Relaxed structures: Pt4Se7Te

The amount of Sb in a sheet of Pt4Se7Te was varied, by putting it in place of one Se atom (site 6 of 7) in cells of 24 and 12 atoms. In each cell the atoms and the in-plane lattice relaxed.

A sheet of Pt4Se7Te, relaxed in r2SCAN (GPAW):
12
Lattice="-6.477 0 0 0 -3.7412 0 0 0 20.5417" pbc="T T F"
Se -1.086 -1.871 5.895
Se -4.315 0 5.899
Pt -3.24 -1.871 7.204
Pt -0.003 0 7.195
Se -5.405 -1.871 8.493
Se -2.155 0 8.499
Te -4.32 0 11.802
Se -1.092 -1.871 11.984
Pt -3.221 -1.871 13.275
Pt -0.03 0 13.27
Se -5.398 -1.871 14.553
Se -2.171 0 14.654

Sb substituting for Se (site 6 of 7) in a sheet of Pt4Se7Te, 7.14% Sb, relaxed in PBEsol (VASP):
24
Lattice="-6.5424 -3.797 0 6.5424 -3.797 0 0 0 20.5417" pbc="T T F"
Sb -1.088 -1.898 6.281
Se -1.058 -5.695 6.51
Se -4.353 -3.78 6.502
Se 2.19 -3.814 6.502
Pt -3.259 -5.695 7.745
Pt 0.018 -7.574 7.755
Pt 3.253 -5.695 7.771
Pt 0.018 -3.816 7.755
Se 1.074 -1.898 8.937
Se -2.159 -3.779 8.956
Se 4.383 -3.815 8.956
Se 1.076 -5.695 9.194
Te -4.372 -3.792 11.322
Te 2.17 -3.802 11.322
Se -1.112 -5.695 11.488
Se -1.11 -1.898 11.483
Pt -3.252 -5.695 12.749
Pt -0.046 -3.796 12.717
Pt 6.496 -3.798 12.717
Pt -3.252 -1.898 12.73
Se 1.075 -5.695 13.958
Se 1.071 -1.898 13.963
Se -2.203 -3.789 14.066
Se 4.339 -3.805 14.066

Sb substituting for Se (site 6 of 7) in a sheet of Pt4Se7Te, 14.3% Sb, relaxed in PBEsol (VASP):
12
Lattice="-6.5991 0 0 0 -3.766 0 0 0 20.5417" pbc="T T F"
Sb -1.101 -1.883 6.273
Se -4.413 0 6.501
Pt -3.312 -1.883 7.743
Pt -6.552 0 7.765
Se -2.156 0 8.911
Se -5.495 -1.883 9.154
Te -4.428 0 11.335
Se -1.137 -1.883 11.499
Pt -0.05 0 12.733
Pt -3.284 -1.883 12.755
Se -5.51 -1.883 13.974
Se -2.208 0 14.079

Sb substituting for Se (site 6 of 7) in a sheet of Pt4Se7Te, 14.3% Sb, relaxed in r2SCAN (GPAW):
12
Lattice="-6.6049 0 0 0 -3.766 0 0 0 20.5417" pbc="T T F"
Sb -1.042 -1.883 6.134
Se -4.362 0 6.351
Pt -3.246 -1.883 7.607
Pt -6.498 0 7.637
Se -2.093 0 8.79
Se -5.44 -1.883 9.078
Te -4.495 0 11.435
Se -1.203 -1.883 11.611
Pt -3.353 -1.883 12.87
Pt -0.108 0 12.856
Se -5.571 -1.883 14.123
Se -2.271 0 14.229
